Ta3Nb3Sb2 (R32)

This crystal was derived from Nb3Sb (Pm-3n) by making a 1 + 1 superlattice of Nb and Ta (111) planes.

Method
PBE: plane-wave DFT (Quantum ESPRESSO), gave the structure
PET-OMat-S: machine-learned potential, relaxed for itself
r2SCAN: meta-GGA DFT (VASP), at the PBE geometry

Computing times, on virtual CPUs of a shared server
Method | k-points | One run
PBE (Quantum ESPRESSO) | 7×7×7 | 1.9 min on 8 CPUs
r2SCAN (VASP) | 7×7×7 | not given
PET-OMat-S | n/a | under 1 s on 1 CPU
One run is the wall time to compute the 8-atom cell from scratch, at fixed geometry with those k-points, plus any analysis of its bands, orbitals and charges, which differs between methods.

The density of states is a broadened average over interpolated bands, and can be 20% or more from the value at the Fermi level itself.

Structure
The crystal is trigonal (R32). Its primitive cell in JSON:
{"lattice_angstrom": [[-3.7432, 2.1611, -3.0566], [0.0, -4.3223, -3.0566], [-3.7432, -2.1611, 3.0566]], "species": ["Ta", "Ta", "Ta", "Nb", "Nb", "Nb", "Sb", "Sb"], "fractional": [[0.0016, 0.25, 0.5016], [0.4984, 0.0016, 0.75], [0.25, 0.4984, 0.9984], [0.0013, 0.75, 0.5013], [0.4987, 0.0013, 0.25], [0.75, 0.4987, 0.9987], [0.9986, 0.9986, 0.0014], [0.5014, 0.5014, 0.4986]]}

Properties
Property | PBE | PET-OMat-S | r2SCAN
Formation energy (eV/atom) | −0.186 | −0.171 | n/a
Volume per atom (Å³) | 18.54 | 18.80 | n/a
Bulk modulus (GPa) | n/a | 165 | n/a
Density of states within 0.4 eV of E_F (states/eV per atom) | 0.53 | n/a | 0.47

It has no band gap in PBE, and the states at the Fermi level are mainly Nb d and Ta d.

Stability
At 0 K, PET-OMat-S finds no imaginary vibration in a supercell of 64 atoms.